NaMn3Fe2O8 (R3m)

The starting structure is that of LiCr3Fe2O8 (R3m), with Cr replaced by Mn, and Li replaced by Na.

Method
VASP relaxed the atoms and the lattice in PBE+U, with PBE PAW potentials (O, Na_pv, Mn_pv, Fe_pv), a 520 eV cutoff, Gaussian smearing of 0.05 eV, U = 3.9 eV on Mn d, U = 5.3 eV on Fe d and 5×5×5 k-points along the computed cell's own vectors. r2SCAN was run once at that geometry, with no U, from the same starting spins. The spins are collinear and spin–orbit coupling is left out, so no moment has an orbital part. An atom's moment is the part within a sphere round it, so the atoms' moments needn't add up to the cell's. In a test, such moments on V to Ni lay typically 0.2 to 0.4 μB from measured ordered moments. In a test, a search of spin orders like the one below ended with antiparallel spins for three in four known antiferromagnets, and with parallel ones for seven in eight ferromagnets.

Computing times, on virtual CPUs of a shared Intel Xeon server
Method | k-points | Work | Runs | Total CPU time
PBE+U (VASP) | 5×5×5 | 1 cell of 14 atoms, relaxed | 13 | 4.5 h
r2SCAN (VASP) | 5×5×5 | 1 cell of 14 atoms, fixed geometry | 1 | 24 min
A total includes any relaxation, mostly from another method's geometry, and further runs for band edges, spin states, other properties or references, whose cells and meshes can differ.

A machine-learned potential finds that the relaxed structure, once disturbed, distorts and gains about 30 meV per atom or more. The PBE+U formation energy is against the pure elements, each relaxed by the same method but with no U on Mn or Fe. It includes the fitted corrections of Wang et al. (2021) that the Materials Project uses: −0.687 eV for each O, −1.668 eV for each Mn and −2.256 eV for each Fe. In a test on known compounds, such values lay typically 0.05 eV per atom from measured enthalpies, and over 0.18 in one case of ten. It doesn't show whether the crystal is stable against other compounds.

Results
Net spin moment of the 14-atom cell: PBE+U gives 12.00 μB, r2SCAN gives 11.90 μB
Formation energy: PBE+U gives −1.813 eV/atom
Volume: PBE+U gives 11.51 Å³ per atom

In PBE+U the state given has antiparallel spins that don't cancel, and a gap at the computed k-points. Its spins started with sizes of 5 μB on Mn and 5 μB on Fe. The crystal was first relaxed from a start with parallel spins, and two other patterns of signs were then tried at that geometry. The lower lay 83 meV per atom of Fe or Mn below the first state, so it was relaxed in its turn and is the one given. The first had parallel spins, with a net moment of 22.00 μB for this cell. An order that wasn't tried may lie lower. The relaxation kept the symmetry of the atoms and their starting spins. Any distortions of under 0.02 Å were then averaged out.

Structure
The crystal is trigonal, R3m (No. 160, hexagonal axes), with a = 6.150 Å, c = 14.765 Å. These and the sites are of the conventional cell, and the computed one has 14 atoms.

Element | Site | Position | Spin moment in PBE+U (μB) | Spin moment in r2SCAN (μB)
O | 9b | 0.1925, 0.3850, 0.1994 | 0.01 | 0.09
O | 3a | 0, 0, 0.3819 | 0.16 | 0.17
O | 3a | 0, 0, 0.8799 | −0.15 | −0.15
O | 9b | 0.3611, 0.1805, 0.0491 | −0.05 | −0.03
Na | 3a | 0, 0, 0.2403 | 0.01 | 0.01
Mn | 9b | 0.0113, 0.5056, 0.1246 | 3.87 | 3.69
Fe | 3a | 0, 0, 0.0047 | −4.14 | −3.84
Fe | 3a | 0, 0, 0.6238 | 4.30 | 4.13